Relaxed structures: AgAl

Films of AgAl with (001) faces were cut to different thicknesses. Each has the bulk's composition, and bare surfaces. The in-plane lattice was held at the bulk's, and all atoms relaxed.

AgAl (I41/amd), relaxed in PBE (VASP):
{"group": "I4_1/amd", "origin": 2, "cell": {"a": 4.041, "c": 8.324}, "sites": [["Ag", "4a", 0, 0.25, 0.875], ["Al", "4b", 0, 0.25, 0.375]]}

The (001) surface of AgAl (I41/amd), 6.3 Å film, relaxed in PBE (VASP):
6
Lattice="4.0405 0 0 0 4.0405 0 0 0 17.1804" pbc="T T F"
Al 0 0 6.529
Ag 2.02 2.02 6.534
Ag 2.02 0 8.59
Al 0 2.02 8.59
Ag 0 0 10.646
Al 2.02 2.02 10.651

The (001) surface of AgAl (I41/amd), 8.4 Å film, relaxed in PBE (VASP):
8
Lattice="4.0405 0 0 0 4.0405 0 0 0 19.2706" pbc="T T F"
Al 0 0 6.491
Ag 2.02 2.02 6.532
Ag 2.02 0 8.624
Al 0 2.02 8.563
Ag 0 0 10.646
Al 2.02 2.02 10.708
Ag 0 2.02 12.739
Al 2.02 0 12.779

The (001) surface of AgAl (I41/amd), 10.5 Å film, relaxed in PBE (VASP):
10
Lattice="4.0405 0 0 0 4.0405 0 0 0 21.3608" pbc="T T F"
Al 0 0 6.479
Ag 2.02 2.02 6.561
Ag 2.02 0 8.646
Al 0 2.02 8.583
Ag 0 0 10.68
Al 2.02 2.02 10.68
Ag 0 2.02 12.715
Al 2.02 0 12.778
Ag 2.02 2.02 14.8
Al 0 0 14.881

The (001) surface of AgAl (I41/amd), 12.5 Å film, relaxed in PBE (VASP):
12
Lattice="4.0405 0 0 0 4.0405 0 0 0 23.451" pbc="T T F"
Al 0 0 6.461
Ag 2.02 2.02 6.539
Ag 2.02 0 8.641
Al 0 2.02 8.575
Ag 0 0 10.692
Al 2.02 2.02 10.672
Al 2.02 0 12.779
Ag 0 2.02 12.759
Ag 2.02 2.02 14.81
Al 0 0 14.876
Ag 2.02 0 16.912
Al 0 2.02 16.99
